Relaxed structures: Ga2TeSe

Sheets with different numbers of (001) layers were taken from layered Ga2TeSe, stacked as in the bulk. Indices refer to the conventional cell of the ordered crystal (Cm). Each sheet stands free in vacuum, and its atoms and in-plane lattice relaxed.

Ga2TeSe (Cm), relaxed in PBE+D3(BJ) (GPAW):
{"group": "Cm", "cell": {"a": 10.55, "b": 3.988, "c": 5.209, "beta": 106.26}, "sites": [["Ga", "2a", 0.107, 0, 0.9401], ["Ga", "2a", 0.3893, 0.5, 0.034], ["Se", "2a", 0.1653, 0.5, 0.6932], ["Te", "2a", 0.3383, 0, 0.3327]]}

A sheet of Ga2TeSe (Cm), 2 layers, relaxed in PBE+D3(BJ) (GPAW):
8
Lattice="3.9424 0 0 -1.9712 5.0401 0 0 0 21.3002" pbc="T T F"
Te 1.971 2.138 6.127
Ga 0 1.208 7.669
Ga 1.971 3.868 8.245
Se 0 2.927 9.511
Te 1.971 0.713 11.789
Ga 1.971 4.819 13.323
Ga 1.971 2.438 13.901
Se 0 1.498 15.174

A sheet of Ga2TeSe (Cm), 4 layers, relaxed in PBE+D3(BJ) (GPAW):
16
Lattice="3.9541 0 0 -1.977 5.1117 0 0 0 31.4781" pbc="T T F"
Te 1.977 2.162 5.861
Ga 0 1.22 7.397
Ga 1.977 3.931 7.947
Se 0 2.979 9.203
Te 1.977 0.73 11.359
Ga 1.977 4.893 12.879
Ga 1.977 2.505 13.421
Se 0 1.551 14.672
Te 0 4.418 16.805
Ga 1.977 3.47 18.325
Ga 1.977 1.081 18.866
Se 0 0.127 20.118
Te 0 2.99 22.276
Ga 1.977 2.044 23.8
Ga 0 4.754 24.353
Se 1.977 3.801 25.618
